Relaxed structures: Co2AuTe4

One point defect at a time was put into Co2AuTe4: Te-on-Au antisite; H interstitial; O interstitial. The perfect cell has 28 atoms. Its lattice was held, and the atoms relaxed.

A neutral Te-on-Au antisite in Co2AuTe4 (I41/amd), 28-atom cell, relaxed in r2SCAN:
{"group": "P-4m2", "cell": {"a": 7.717, "c": 10.913}, "sites": [["Au", "1c", 0.5, 0.5, 0.5], ["Au", "2g", 0, 0.5, 0.7521], ["Co", "4j", 0, 0.2499, 0.3798], ["Co", "4k", 0.2544, 0.5, 0.1267], ["Te", "1a", 0, 0, 0], ["Te", "4j", 0, 0.2171, 0.6096], ["Te", "4j", 0, 0.3008, 0.1544], ["Te", "4k", 0.2181, 0.5, 0.3632], ["Te", "4k", 0.283, 0.5, 0.8917]]}

A neutral Te-on-Au antisite in Co2AuTe4 (I41/amd), 28-atom cell, relaxed in PBEsol:
{"group": "P-4m2", "cell": {"a": 7.633, "c": 10.794}, "sites": [["Au", "1c", 0.5, 0.5, 0.5], ["Au", "2g", 0, 0.5, 0.7525], ["Co", "4j", 0, 0.2504, 0.3802], ["Co", "4k", 0.2539, 0.5, 0.1272], ["Te", "1a", 0, 0, 0], ["Te", "4j", 0, 0.2162, 0.6096], ["Te", "4j", 0, 0.3002, 0.1548], ["Te", "4k", 0.2169, 0.5, 0.3631], ["Te", "4k", 0.2843, 0.5, 0.8922]]}

A neutral H interstitial in Co2AuTe4 (I41/amd), 28-atom cell, relaxed in r2SCAN:
29
Lattice="5.4564 0 -5.4564 5.4564 0 5.4564 0 -10.9129 0" pbc="T T T"
Te 4.336 -4.229 -4.278
Co 4.141 -6.775 -4.101
Te 3.949 -9.318 -3.916
Au 2.775 -2.694 -2.757
Te 3.953 -6.944 -1.556
Te 7.114 -4.006 -1.589
Te 1.573 -9.321 -1.547
Co 4.125 -9.477 -1.362
Co 1.413 -6.778 -1.374
Co 6.799 -1.371 -1.355
H 5.777 -2.476 -1.289
Te 6.667 -9.696 -1.177
Te 1.246 -4.234 -1.191
Te 4.189 -1.078 -1.151
Au 0.03 -10.871 -0.002
Au 5.499 -5.429 0.001
Te 4.306 -9.655 1.199
Te 1.231 -6.616 1.172
Te 6.656 -1.134 1.205
Co 6.856 -9.504 1.363
Co 1.431 -4.066 1.352
Co 4.107 -1.3 1.375
Te 7.051 -6.959 1.537
Te 3.984 -3.862 1.524
Te 1.563 -1.515 1.539
Au 2.753 -8.138 2.75
Te 3.93 -1.502 3.915
Co 4.169 -4.048 4.084
Te 4.327 -6.606 4.268

A neutral H interstitial in Co2AuTe4 (I41/amd), 28-atom cell, relaxed in PBEsol:
29
Lattice="5.3973 0 -5.3973 5.3973 0 5.3973 0 -10.7938 0" pbc="T T T"
Te 4.303 -4.186 -4.245
Co 4.099 -6.698 -4.062
Te 3.899 -9.208 -3.87
Au 8.117 -8.047 -2.674
Au 2.749 -2.661 -2.736
Te 3.907 -6.867 -1.55
Te 7.06 -3.968 -1.59
Te 1.558 -9.212 -1.538
Co 1.401 -6.703 -1.364
Co 4.077 -9.366 -1.349
Co 6.711 -1.373 -1.336
Te 6.585 -9.6 -1.161
Te 1.237 -4.192 -1.181
H 5.698 -2.48 -1.174
Te 4.134 -1.05 -1.136
Au 0.03 -10.753 -0.004
Au 5.447 -5.366 -0.008
Te 1.214 -6.539 1.148
Te 4.263 -9.55 1.18
Te 6.57 -1.114 1.189
Co 6.78 -9.399 1.347
Co 1.424 -4.023 1.328
Co 4.054 -1.279 1.361
Te 6.983 -6.887 1.521
Te 3.943 -3.808 1.504
Te 1.543 -1.507 1.531
Te 3.877 -1.491 3.868
Co 4.136 -4.004 4.032
Te 4.291 -6.528 4.222

A neutral O interstitial in Co2AuTe4 (I41/amd), 28-atom cell, relaxed in r2SCAN:
29
Lattice="5.4564 0 -5.4564 5.4564 0 5.4564 0 -10.9129 0" pbc="T T T"
Te 6.664 -6.682 -4.186
Te 4.3 -4.29 -4.232
Co 4.111 -6.84 -4.013
Te 3.946 -9.39 -3.799
O 6.334 -0.881 -2.915
Au 8.182 -8.234 -2.622
Au 2.816 -2.767 -2.626
Te 6.992 -3.87 -1.55
Te 3.943 -7.003 -1.462
Te 9.271 -1.578 -1.534
Te 1.59 -9.35 -1.438
Co 1.39 -6.839 -1.291
Co 9.549 -4.123 -1.323
Co 4.121 -9.547 -1.23
Te 1.194 -4.329 -1.174
Te 9.743 -6.672 -1.108
Co 6.773 -1.31 -1.149
Te 4.284 -1.182 -1.063
Te 6.654 -9.686 -0.99
Au 10.755 -10.833 -0.137
Au 5.539 -5.453 0.024
Te 1.673 -1.689 1.014
Te 4.293 -9.76 1.311
Te 6.677 -1.21 1.348
Co 1.41 -4.14 1.359
Co 4.108 -1.422 1.422
Co 6.846 -9.538 1.504
Te 7.026 -7.001 1.619
Te 3.96 -3.98 1.597

A neutral O interstitial in Co2AuTe4 (I41/amd), 28-atom cell, relaxed in PBEsol:
29
Lattice="5.3973 0 -5.3973 5.3973 0 5.3973 0 -10.7938 0" pbc="T T T"
Te 4.257 -4.252 -4.189
Te 6.589 -6.603 -4.144
Co 4.067 -6.767 -3.968
Te 3.903 -9.286 -3.749
O 6.24 -0.847 -2.872
Au 8.098 -8.143 -2.598
Au 2.781 -2.741 -2.599
Te 6.918 -3.819 -1.537
Te 9.166 -1.565 -1.525
Te 1.578 -9.245 -1.428
Te 3.897 -6.93 -1.45
Co 1.375 -6.763 -1.277
Co 9.444 -4.08 -1.307
Co 4.079 -9.442 -1.215
Te 1.172 -4.283 -1.159
Te 9.641 -6.595 -1.09
Co 6.709 -1.305 -1.127
Te 4.242 -1.163 -1.06
Te 6.582 -9.586 -0.979
Au 10.64 -10.719 -0.133
Au 5.48 -5.395 0.026
Te 1.655 -1.671 0.986
Te 4.257 -9.661 1.295
Co 1.396 -4.094 1.346
Te 6.598 -1.193 1.329
Co 4.064 -1.409 1.405
Co 6.774 -9.435 1.488
Te 6.957 -6.932 1.606
Te 3.914 -3.935 1.588
